Relaxed structures: HfN

Biaxial strain was applied to HfN in the (001) plane. Positive strain is tensile. The atoms and the rest of the lattice relaxed, so that the only stress is the imposed one.

HfN (F-43m), -2.4% biaxial strain in the (001) plane, relaxed in PBEsol (Quantum ESPRESSO):
{"group": "I-4m2", "cell": {"a": 3.359, "c": 4.986}, "sites": [["Hf", "2a", 0, 0, 0], ["N", "2c", 0, 0.5, 0.25]]}

HfN (F-43m), -1.2% biaxial strain in the (001) plane, relaxed in PBEsol (Quantum ESPRESSO):
{"group": "I-4m2", "cell": {"a": 3.4, "c": 4.927}, "sites": [["Hf", "2a", 0, 0, 0], ["N", "2c", 0, 0.5, 0.25]]}

HfN (F-43m), +1.2% biaxial strain in the (001) plane, relaxed in PBEsol (Quantum ESPRESSO):
{"group": "I-4m2", "cell": {"a": 3.483, "c": 4.808}, "sites": [["Hf", "2a", 0, 0, 0], ["N", "2c", 0, 0.5, 0.25]]}

HfN (F-43m), +2.4% biaxial strain in the (001) plane, relaxed in PBEsol (Quantum ESPRESSO):
{"group": "I-4m2", "cell": {"a": 3.524, "c": 4.749}, "sites": [["Hf", "2a", 0, 0, 0], ["N", "2d", 0, 0.5, 0.75]]}

HfN (F-43m), +2.4% biaxial strain in the (001) plane, other dimensions held, relaxed in PBEsol (Quantum ESPRESSO):
{"group": "I-4m2", "cell": {"a": 3.524, "c": 4.867}, "sites": [["Hf", "2a", 0, 0, 0], ["N", "2d", 0, 0.5, 0.75]]}
